Relaxed structures: In4NSb3

Hydrostatic pressure was applied to In4NSb3. The atoms and the lattice relaxed at each pressure.

In4NSb3 (R3m), unstable to distortion according to a learned potential, relaxed in r2SCAN:
{"group": "R3m", "cell": {"a": 4.376, "c": 43.445}, "sites": [["In", "3a", 0, 0, 0.0044], ["In", "3a", 0, 0, 0.2469], ["In", "3a", 0, 0, 0.4889], ["In", "3a", 0, 0, 0.7627], ["N", "3a", 0, 0, 0.812], ["Sb", "3a", 0, 0, 0.0687], ["Sb", "3a", 0, 0, 0.3117], ["Sb", "3a", 0, 0, 0.5547]]}

In4NSb3 (R3m), unstable to distortion according to a learned potential, relaxed in PBEsol:
{"group": "R3m", "cell": {"a": 4.337, "c": 43.431}, "sites": [["In", "3a", 0, 0, 0.237], ["In", "3a", 0, 0, 0.5114], ["In", "3a", 0, 0, 0.7529], ["In", "3a", 0, 0, 0.9954], ["N", "3a", 0, 0, 0.1878], ["Sb", "3a", 0, 0, 0.4456], ["Sb", "3a", 0, 0, 0.6885], ["Sb", "3a", 0, 0, 0.9314]]}

In4NSb3 (R3m), unstable to distortion according to a learned potential, relaxed in HSE06:
{"group": "R3m", "cell": {"a": 4.37, "c": 43.349}, "sites": [["In", "3a", 0, 0, 0.0044], ["In", "3a", 0, 0, 0.2468], ["In", "3a", 0, 0, 0.4891], ["In", "3a", 0, 0, 0.7626], ["N", "3a", 0, 0, 0.8118], ["Sb", "3a", 0, 0, 0.0687], ["Sb", "3a", 0, 0, 0.3117], ["Sb", "3a", 0, 0, 0.5548]]}

In4NSb3 (R3m), at 1.5 GPa, relaxed in r2SCAN:
{"group": "R3m", "cell": {"a": 4.326, "c": 43.167}, "sites": [["In", "3a", 0, 0, 0.0046], ["In", "3a", 0, 0, 0.2469], ["In", "3a", 0, 0, 0.4888], ["In", "3a", 0, 0, 0.7629], ["N", "3a", 0, 0, 0.8123], ["Sb", "3a", 0, 0, 0.0687], ["Sb", "3a", 0, 0, 0.3115], ["Sb", "3a", 0, 0, 0.5543]]}

In4NSb3 (R3m), at 1.5 GPa, relaxed in PBEsol:
{"group": "R3m", "cell": {"a": 4.285, "c": 43.172}, "sites": [["In", "3a", 0, 0, 0.2367], ["In", "3a", 0, 0, 0.5116], ["In", "3a", 0, 0, 0.7529], ["In", "3a", 0, 0, 0.9952], ["N", "3a", 0, 0, 0.1874], ["Sb", "3a", 0, 0, 0.4461], ["Sb", "3a", 0, 0, 0.6887], ["Sb", "3a", 0, 0, 0.9315]]}

In4NSb3 (R3m), at 1.5 GPa, relaxed in HSE06:
{"group": "R3m", "cell": {"a": 4.32, "c": 43.084}, "sites": [["In", "3a", 0, 0, 0.2372], ["In", "3a", 0, 0, 0.511], ["In", "3a", 0, 0, 0.7531], ["In", "3a", 0, 0, 0.9955], ["N", "3a", 0, 0, 0.1878], ["Sb", "3a", 0, 0, 0.4455], ["Sb", "3a", 0, 0, 0.6885], ["Sb", "3a", 0, 0, 0.9314]]}

In4NSb3 (R3m), at 3 GPa, relaxed in r2SCAN:
{"group": "R3m", "cell": {"a": 4.281, "c": 42.941}, "sites": [["In", "3a", 0, 0, 0.2369], ["In", "3a", 0, 0, 0.5113], ["In", "3a", 0, 0, 0.753], ["In", "3a", 0, 0, 0.9953], ["N", "3a", 0, 0, 0.1873], ["Sb", "3a", 0, 0, 0.446], ["Sb", "3a", 0, 0, 0.6887], ["Sb", "3a", 0, 0, 0.9314]]}

In4NSb3 (R3m), at 3 GPa, relaxed in PBEsol:
{"group": "R3m", "cell": {"a": 4.238, "c": 42.967}, "sites": [["In", "3a", 0, 0, 0.2365], ["In", "3a", 0, 0, 0.5117], ["In", "3a", 0, 0, 0.7528], ["In", "3a", 0, 0, 0.995], ["N", "3a", 0, 0, 0.1871], ["Sb", "3a", 0, 0, 0.4465], ["Sb", "3a", 0, 0, 0.6889], ["Sb", "3a", 0, 0, 0.9315]]}

In4NSb3 (R3m), at 3 GPa, relaxed in HSE06:
{"group": "R3m", "cell": {"a": 4.275, "c": 42.869}, "sites": [["In", "3a", 0, 0, 0.0047], ["In", "3a", 0, 0, 0.2469], ["In", "3a", 0, 0, 0.4889], ["In", "3a", 0, 0, 0.763], ["N", "3a", 0, 0, 0.8125], ["Sb", "3a", 0, 0, 0.0686], ["Sb", "3a", 0, 0, 0.3113], ["Sb", "3a", 0, 0, 0.5541]]}

In4NSb3 (R3m), at 4.5 GPa, relaxed in r2SCAN:
{"group": "R3m", "cell": {"a": 4.241, "c": 42.753}, "sites": [["In", "3a", 0, 0, 0.0049], ["In", "3a", 0, 0, 0.2471], ["In", "3a", 0, 0, 0.4885], ["In", "3a", 0, 0, 0.7633], ["N", "3a", 0, 0, 0.813], ["Sb", "3a", 0, 0, 0.0685], ["Sb", "3a", 0, 0, 0.3111], ["Sb", "3a", 0, 0, 0.5537]]}

In4NSb3 (R3m), at 4.5 GPa, relaxed in PBEsol:
{"group": "R3m", "cell": {"a": 4.195, "c": 42.803}, "sites": [["In", "3a", 0, 0, 0.2362], ["In", "3a", 0, 0, 0.5119], ["In", "3a", 0, 0, 0.7527], ["In", "3a", 0, 0, 0.9949], ["N", "3a", 0, 0, 0.1868], ["Sb", "3a", 0, 0, 0.4468], ["Sb", "3a", 0, 0, 0.6891], ["Sb", "3a", 0, 0, 0.9316]]}

In4NSb3 (R3m), at 4.5 GPa, relaxed in HSE06:
{"group": "R3m", "cell": {"a": 4.234, "c": 42.699}, "sites": [["In", "3a", 0, 0, 0.2368], ["In", "3a", 0, 0, 0.5112], ["In", "3a", 0, 0, 0.753], ["In", "3a", 0, 0, 0.9951], ["N", "3a", 0, 0, 0.1873], ["Sb", "3a", 0, 0, 0.4462], ["Sb", "3a", 0, 0, 0.6889], ["Sb", "3a", 0, 0, 0.9315]]}

In4NSb3 (R3m), at 6 GPa, relaxed in r2SCAN:
{"group": "R3m", "cell": {"a": 4.203, "c": 42.595}, "sites": [["In", "3a", 0, 0, 0.005], ["In", "3a", 0, 0, 0.2471], ["In", "3a", 0, 0, 0.4884], ["In", "3a", 0, 0, 0.7635], ["N", "3a", 0, 0, 0.8132], ["Sb", "3a", 0, 0, 0.0684], ["Sb", "3a", 0, 0, 0.3109], ["Sb", "3a", 0, 0, 0.5534]]}

In4NSb3 (R3m), at 6 GPa, relaxed in PBEsol:
{"group": "R3m", "cell": {"a": 4.155, "c": 42.675}, "sites": [["In", "3a", 0, 0, 0.236], ["In", "3a", 0, 0, 0.512], ["In", "3a", 0, 0, 0.7526], ["In", "3a", 0, 0, 0.9947], ["N", "3a", 0, 0, 0.1865], ["Sb", "3a", 0, 0, 0.4472], ["Sb", "3a", 0, 0, 0.6893], ["Sb", "3a", 0, 0, 0.9317]]}

In4NSb3 (R3m), at 6 GPa, relaxed in HSE06:
{"group": "R3m", "cell": {"a": 4.196, "c": 42.554}, "sites": [["In", "3a", 0, 0, 0.005], ["In", "3a", 0, 0, 0.2471], ["In", "3a", 0, 0, 0.4887], ["In", "3a", 0, 0, 0.7634], ["N", "3a", 0, 0, 0.813], ["Sb", "3a", 0, 0, 0.0684], ["Sb", "3a", 0, 0, 0.3109], ["Sb", "3a", 0, 0, 0.5535]]}
